Relaxed structures: Th2Au

In Th2Au, every Au atom was replaced by Cu or Pd. Each began in the structure of Th2Au, and the atoms and the lattice relaxed within its symmetry.

Th2Au (I4/mcm), relaxed in r2SCAN:
{"group": "I4/mcm", "cell": {"a": 7.47, "c": 6.015}, "sites": [["Au", "4a", 0, 0, 0.25], ["Th", "8h", 0.1574, 0.3426, 0.5]]}

Th2Au (I4/mcm), relaxed in PBEsol:
{"group": "I4/mcm", "cell": {"a": 7.396, "c": 5.87}, "sites": [["Au", "4a", 0, 0, 0.25], ["Th", "8h", 0.1572, 0.3428, 0.5]]}

Th2Au (I4/mcm), relaxed in r2SCAN+rVV10:
{"group": "I4/mcm", "cell": {"a": 7.44, "c": 5.959}, "sites": [["Au", "4a", 0, 0, 0.25], ["Th", "8h", 0.1572, 0.3428, 0.5]]}

Th2Cu (I4/mcm), relaxed in r2SCAN+rVV10:
{"group": "I4/mcm", "cell": {"a": 7.278, "c": 5.671}, "sites": [["Cu", "4a", 0, 0, 0.25], ["Th", "8h", 0.1608, 0.3392, 0.5]]}

Th2Pd (I4/mcm), relaxed in r2SCAN:
{"group": "I4/mcm", "cell": {"a": 7.328, "c": 5.951}, "sites": [["Pd", "4a", 0, 0, 0.25], ["Th", "8h", 0.1625, 0.3375, 0.5]]}

Th2Pd (I4/mcm), relaxed in PBEsol:
{"group": "I4/mcm", "cell": {"a": 7.25, "c": 5.817}, "sites": [["Pd", "4a", 0, 0, 0.25], ["Th", "8h", 0.1616, 0.3384, 0.5]]}

Th2Pd (I4/mcm), relaxed in r2SCAN+rVV10:
{"group": "I4/mcm", "cell": {"a": 7.299, "c": 5.901}, "sites": [["Pd", "4a", 0, 0, 0.25], ["Th", "8h", 0.1622, 0.3378, 0.5]]}

Th2Cu (I4/mcm), held on the lattice of Th2Au, relaxed in r2SCAN:
{"group": "I4/mcm", "cell": {"a": 7.47, "c": 6.015}, "sites": [["Cu", "4a", 0, 0, 0.25], ["Th", "8h", 0.1617, 0.3383, 0.5]]}

Th2Cu (I4/mcm), held on the lattice of Th2Au, relaxed in PBEsol:
{"group": "I4/mcm", "cell": {"a": 7.396, "c": 5.87}, "sites": [["Cu", "4a", 0, 0, 0.25], ["Th", "8h", 0.1616, 0.3384, 0.5]]}

Th2Cu (I4/mcm), held on the lattice of Th2Au, relaxed in r2SCAN+rVV10:
{"group": "I4/mcm", "cell": {"a": 7.439, "c": 5.961}, "sites": [["Cu", "4a", 0, 0, 0.25], ["Th", "8h", 0.1616, 0.3384, 0.5]]}
